Computed properties of Pb3HgS2Se2 (R3m)

This crystal was derived from Pb3CdS2Se2 (R3m; itself made from Pb3CdSe4 by substitution) by replacing Cd by Hg.

Method
Structure relaxed by HSE06 in our DFT code. Relaxed separately: r2SCAN (our DFT code) and r2SCAN+SOC (our DFT code).

Computing times, on virtual CPUs of a shared AMD EPYC server
Method | k-points | One run
HSE06 (our DFT code) | 4×4×4 | 70 s on 2 CPUs
r2SCAN (our DFT code) | 7×7×7 | 1.7 min on 1 CPU
TASK (VASP) | 7×7×7 | not given
r2SCAN+SOC (our DFT code) | 7×7×7 | 2 min on 2 CPUs
HISS (our DFT code) | 4×4×4 | 77 s on 2 CPUs
One run is the wall time to compute the 8-atom cell from scratch, at fixed geometry with those k-points, plus any analysis of its bands, orbitals and charges, which differs between methods. Semilocal runs correct the energies, forces and stresses of HSE06 (our DFT code) and HISS (our DFT code) for a coarse k-mesh, and a single run's time leaves them out.

A machine-learned potential finds that this structure, once disturbed, distorts and gains at least 41 meV per atom. The formation energy's elemental references include the S8 molecule. The HSE06 k-mesh is coarse, which can put its gap about 0.05 eV off.

Structure
The crystal is trigonal, R3m (No. 160, hexagonal axes), with a = 4.231 Å, c = 41.386 Å. Its sites are S 3a (0, 0, 0.3742), 3a (0, 0, 0.1245); Se 3a (0, 0, 0.8776), 3a (0, 0, 0.6343); Hg 3a (0, 0, 0.9991); Pb 3a (0, 0, 0.7443), 3a (0, 0, 0.4947), 3a (0, 0, 0.2513).

Properties
Property | Method and value
Band gap (eV) | HSE06 gives 1.18, r2SCAN gives 0.75, r2SCAN+SOC gives 0.71
Formation energy (eV/atom) | HSE06 gives −0.445, r2SCAN gives −0.524, r2SCAN+SOC gives −0.440
Volume per atom (Å³) | HSE06 gives 26.73, r2SCAN gives 26.58, r2SCAN+SOC gives 26.90
Harmonic-mean electron mass (m_e) | r2SCAN gives 0.244
Harmonic-mean hole mass (m_e) | r2SCAN+SOC gives 0.47

Local-orbital LDA in the program CP2K disagrees on the band gap, giving 0.22 eV. PBEsol in our DFT code disagrees on the band gap, giving 0.38 eV. mBJ in the program VASP has no result, as it failed a test of convergence.

Stability
At 0 K, HSE06 finds a vibration that is very soft or unstable, though r2SCAN finds no imaginary vibration at the zone centre.